Trigonal SnPd4Te5Se5 from first principles

This crystal was derived from HfPd4Te5Se5 (P3m1; itself made from PdTe2 by substitution) by replacing Hf by Sn.

How was it computed?
Structure relaxed by r2SCAN+rVV10 in the program VASP.

Computing times, on virtual CPUs of a shared Intel Xeon server
Method | k-points | One run
r2SCAN+rVV10 (VASP) | 10×10×1 | 3.9 min on 8 CPUs
LAK (VASP) | 10×10×1 | 29 min on 2 CPUs
One run is the wall time to compute the 15-atom cell from scratch, at fixed geometry with those k-points, plus any analysis of its bands, orbitals and charges, which differs between methods.

The density of states is a broadened average over interpolated bands, and can be 20% or more from the value at the Fermi level itself.

Where are the atoms?
The crystal is trigonal (P3m1). Its primitive cell in POSCAR format:
SnPd4Te5Se5
1.0
3.9451 0 0
-1.9726 3.4166 0
0 0 25.8595
Se Pd Te Sn
5 4 5 1
Direct
0.3333 0.6667 0.0239
0.6667 0.3333 0.5635
0.3333 0.6667 0.6579
0.3333 0.6667 0.8467
0.6667 0.3333 0.9317
0 0 0.9778
0 0 0.4207
0 0 0.6108
0 0 0.799
0.6667 0.3333 0.1224
0.3333 0.6667 0.2653
0.6667 0.3333 0.366
0.3333 0.6667 0.4757
0.6667 0.3333 0.7457
0 0 0.1928

What does the calculation predict?
Method | Formation energy (eV/atom) | Volume per atom (Å³) | Density of states within 0.4 eV of E_F (states/eV per atom)
r2SCAN+rVV10 | −0.265 | 23.24 | 0.45

It has no band gap in r2SCAN+rVV10.